Relaxed structures: TiSnS3Se

Sheets with different numbers of (100) layers were taken from layered TiSnS3Se, stacked as in the bulk. Indices refer to the conventional cell of the ordered crystal (Pm). Each sheet stands free in vacuum, and its atoms and in-plane lattice relaxed.

TiSnS3Se (Pm), relaxed in HSE06+D3 (VASP):
{"group": "Pm", "cell": {"a": 6.078, "b": 3.562, "c": 12.432, "beta": 90.14}, "sites": [["S", "1a", 0.2267, 0, 0.0944], ["S", "1a", 0.2432, 0, 0.5732], ["S", "1a", 0.7576, 0, 0.9183], ["S", "1a", 0.7924, 0, 0.4213], ["S", "1b", 0.2295, 0.5, 0.3264], ["S", "1b", 0.2387, 0.5, 0.8327], ["Se", "1b", 0.7378, 0.5, 0.1801], ["Se", "1b", 0.7526, 0.5, 0.6501], ["Sn", "1a", 0.9969, 0, 0.7486], ["Sn", "1b", 0.9972, 0.5, 0.0048], ["Ti", "1a", 0.9901, 0, 0.2608], ["Ti", "1b", 0.0373, 0.5, 0.4895]]}

TiSnS3Se (Pm), relaxed in rVV10 (our DFT code):
{"group": "Pm", "cell": {"a": 5.889, "b": 3.64, "c": 12.757, "beta": 90.29}, "sites": [["S", "1a", 0.2379, 0, 0.0967], ["S", "1a", 0.2546, 0, 0.5702], ["S", "1a", 0.7421, 0, 0.9188], ["S", "1a", 0.7833, 0, 0.4211], ["S", "1b", 0.2393, 0.5, 0.3255], ["S", "1b", 0.2529, 0.5, 0.8325], ["Se", "1b", 0.7243, 0.5, 0.181], ["Se", "1b", 0.7417, 0.5, 0.647], ["Sn", "1a", 0.9927, 0, 0.7501], ["Sn", "1b", 0.9987, 0.5, 0.006], ["Ti", "1a", 0.9843, 0, 0.2637], ["Ti", "1b", 0.0482, 0.5, 0.4873]]}

TiSnS3Se (Pm), relaxed in r2SCAN+D3(BJ) (our DFT code):
{"group": "Pm", "cell": {"a": 5.938, "b": 3.579, "c": 12.498, "beta": 90.25}, "sites": [["S", "1a", 0.2341, 0, 0.0946], ["S", "1a", 0.2471, 0, 0.5733], ["S", "1a", 0.7516, 0, 0.9184], ["S", "1a", 0.7847, 0, 0.4207], ["S", "1b", 0.2353, 0.5, 0.327], ["S", "1b", 0.2466, 0.5, 0.8327], ["Se", "1b", 0.7325, 0.5, 0.1792], ["Se", "1b", 0.7455, 0.5, 0.6504], ["Sn", "1a", 0.9968, 0, 0.7487], ["Sn", "1b", 0.9994, 0.5, 0.0046], ["Ti", "1a", 0.9884, 0, 0.2613], ["Ti", "1b", 0.038, 0.5, 0.4889]]}

TiSnS3Se (Pm), relaxed in rev-vdW-DF2 (CP2K):
{"group": "Pm", "cell": {"a": 5.855, "b": 3.622, "c": 12.661, "beta": 90.25}, "sites": [["S", "1a", 0.2416, 0, 0.0986], ["S", "1a", 0.2553, 0, 0.5686], ["S", "1a", 0.7402, 0, 0.9191], ["S", "1a", 0.7813, 0, 0.4211], ["S", "1b", 0.24, 0.5, 0.3256], ["S", "1b", 0.2559, 0.5, 0.8325], ["Se", "1b", 0.7236, 0.5, 0.1824], ["Se", "1b", 0.7391, 0.5, 0.6461], ["Sn", "1a", 0.9935, 0, 0.7488], ["Sn", "1b", 0.9987, 0.5, 0.007], ["Ti", "1a", 0.9864, 0, 0.2635], ["Ti", "1b", 0.0443, 0.5, 0.4867]]}

A sheet of TiSnS3Se (Pm), 1 layer, relaxed in HSE06+D3 (VASP):
12
Lattice="3.5652 0 0 0 12.4271 0 0 0 16.122" pbc="T T F"
Se 1.783 10.18 6.503
S 0 1.018 6.633
Se 1.783 4.356 6.622
S 0 7.173 6.887
Sn 0 3.125 8.104
Ti 0 9.19 8.051
Sn 1.783 12.366 8.089
Ti 1.783 6.342 8.384
S 1.783 8.393 9.517
S 0 11.262 9.491
S 1.783 2.076 9.568
S 0 5.294 9.63

A sheet of TiSnS3Se (Pm), 1 layer, relaxed in rVV10 (our DFT code):
12
Lattice="3.6356 0 0 0 12.6867 0 0 0 16.122" pbc="T T F"
Se 1.818 10.379 6.45
S 0 1.033 6.585
Se 1.818 4.491 6.614
S 0 7.303 6.888
Ti 0 9.349 7.998
Sn 0 3.172 8.082
Sn 1.818 12.606 8.093
Ti 1.818 6.498 8.47
S 1.818 8.602 9.518
S 0 11.469 9.506
S 1.818 2.122 9.601
S 0 5.44 9.674

A sheet of TiSnS3Se (Pm), 1 layer, relaxed in r2SCAN+D3(BJ) (our DFT code):
12
Lattice="3.583 0 0 0 12.4752 0 0 0 16.122" pbc="T T F"
Se 1.792 10.231 6.499
S 0 1.019 6.633
Se 1.792 4.365 6.615
S 0 7.198 6.878
Ti 0 9.222 8.032
Sn 0 3.136 8.105
Sn 1.792 12.415 8.104
Ti 1.792 6.371 8.391
S 1.792 8.428 9.509
S 0 11.303 9.502
S 1.792 2.088 9.583
S 0 5.312 9.627

A sheet of TiSnS3Se (Pm), 1 layer, relaxed in rev-vdW-DF2 (CP2K):
12
Lattice="3.6168 0 0 0 12.5835 0 0 0 16.122" pbc="T T F"
Se 1.808 10.276 6.448
S 0 1.024 6.579
Se 1.808 4.47 6.608
S 0 7.24 6.894
Ti 0 9.276 8.008
Sn 0 3.164 8.086
Sn 1.808 12.489 8.086
Ti 1.808 6.452 8.457
S 1.808 8.536 9.514
S 0 11.355 9.515
S 1.808 2.103 9.606
S 0 5.41 9.677

A sheet of TiSnS3Se (Pm), 2 layers, relaxed in HSE06+D3 (VASP):
24
Lattice="3.5639 0 0 0 12.4296 0 0 0 22.0095" pbc="T T F"
Se 1.782 10.171 6.379
S 0 1.01 6.488
Se 1.782 4.355 6.479
S 0 7.18 6.749
Ti 0 9.187 7.937
Sn 1.782 12.361 7.944
Sn 0 3.118 7.956
Ti 1.782 6.341 8.241
S 1.782 2.072 9.42
S 1.782 8.381 9.393
S 0 11.266 9.353
S 0 5.291 9.479
Se 1.782 10.231 12.536
S 0 1.053 12.681
Se 1.782 4.378 12.652
S 0 7.213 12.886
Sn 0 3.165 14.144
Ti 0 9.224 14.061
Sn 1.782 12.41 14.139
Ti 1.782 6.379 14.384
S 1.782 8.424 15.527
S 0 11.289 15.524
S 1.782 2.118 15.614
S 0 5.344 15.643

A sheet of TiSnS3Se (Pm), 2 layers, relaxed in rVV10 (our DFT code):
24
Lattice="3.6385 0 0 0 12.7156 0 0 0 22.0095" pbc="T T F"
Se 1.819 10.395 6.453
S 0 1.033 6.559
Se 1.819 4.499 6.585
S 0 7.341 6.862
Ti 0 9.371 8.017
Sn 0 3.176 8.052
Sn 1.819 12.629 8.06
Ti 1.819 6.518 8.424
S 1.819 8.602 9.52
S 0 11.503 9.49
S 1.819 2.128 9.575
S 0 5.459 9.63
Se 1.819 10.448 12.381
S 0 1.059 12.519
Se 1.819 4.51 12.518
S 0 7.366 12.756
Ti 0 9.396 13.898
Sn 0 3.212 14.003
Sn 1.819 12.676 14.038
Ti 1.819 6.547 14.337
S 1.819 8.637 15.414
S 0 11.516 15.429
S 1.819 2.167 15.532
S 0 5.499 15.552

A sheet of TiSnS3Se (Pm), 2 layers, relaxed in r2SCAN+D3(BJ) (our DFT code):
24
Lattice="3.5819 0 0 0 12.4824 0 0 0 22.0095" pbc="T T F"
Se 1.791 10.217 6.484
S 0 1.013 6.575
Se 1.791 4.372 6.568
S 0 7.216 6.848
Sn 0 3.13 8.046
Ti 0 9.224 8.041
Sn 1.791 12.415 8.044
Ti 1.791 6.375 8.35
S 1.791 2.082 9.523
S 1.791 8.415 9.504
S 0 11.32 9.462
S 0 5.31 9.573
Se 1.791 10.291 12.437
Se 1.791 4.379 12.547
S 0 1.052 12.593
S 0 7.244 12.759
Ti 0 9.256 13.935
Sn 0 3.175 14.055
Sn 1.791 12.465 14.068
Ti 1.791 6.411 14.275
S 1.791 8.456 15.411
S 0 11.328 15.441
S 1.791 2.132 15.54
S 0 5.371 15.53

A sheet of TiSnS3Se (Pm), 2 layers, relaxed in rev-vdW-DF2 (CP2K):
24
Lattice="3.6201 0 0 0 12.6145 0 0 0 22.0095" pbc="T T F"
Se 1.81 10.299 6.469
S 0 1.027 6.579
Se 1.81 4.474 6.594
S 0 7.286 6.876
Ti 0 9.306 8.043
Sn 0 3.175 8.082
Sn 1.81 12.52 8.079
Ti 1.81 6.48 8.414
S 1.81 8.537 9.53
S 0 11.39 9.522
S 1.81 2.113 9.606
S 0 5.438 9.642
Se 1.81 10.343 12.37
S 0 1.044 12.494
Se 1.81 4.486 12.492
S 0 7.304 12.741
Ti 0 9.317 13.899
Sn 0 3.199 13.984
Sn 1.81 12.559 14.016
Ti 1.81 6.495 14.302
S 1.81 8.564 15.397
S 0 11.401 15.425
S 1.81 2.147 15.518
S 0 5.466 15.533
